Crystal record: HfVSe4 (R-3m)

This crystal was built from HfTiO4 (R-3m; itself made from HfO2 by substitution) by replacing Ti by V, then replacing O by Se.

PBEsol: plane-wave DFT (Quantum ESPRESSO), gave the structure

Computing times, on virtual CPUs of a shared server
Method | k-points | One run
PBEsol (Quantum ESPRESSO) | 10×10×10 | 2.9 min on 8 CPUs
SCAN (VASP) | 10×10×10 | not given
One run is the wall time to compute the 6-atom cell from scratch, at fixed geometry with those k-points, plus any analysis of its bands, orbitals and charges, which differs between methods.

A machine-learned potential finds that this structure, once disturbed, distorts and gains at least 216 meV per atom. Bulk HfVSe4 was computed with parallel spins. At its relaxed geometry under PBEsol, one antiparallel start ends about 35 meV per magnetic atom higher, and no other order was tried.

{"space_group": "R-3m (No. 166, hexagonal axes)", "abc_angstrom": [4.363, 4.363, 22.533], "angles": [90, 90, 120], "sites": [["Se", "6c", 0, 0, 0.1165], ["Se", "6c", 0, 0, 0.3706], ["V", "3a", 0, 0, 0], ["Hf", "3b", 0, 0, 0.5]]}

Property | PBEsol
Formation energy (eV/atom) | −0.677
Spin moment per atom (μB) | 0.32
Volume per atom (Å³) | 20.64

It has no band gap in PBEsol, and the states at the Fermi level are mainly V d and Se p.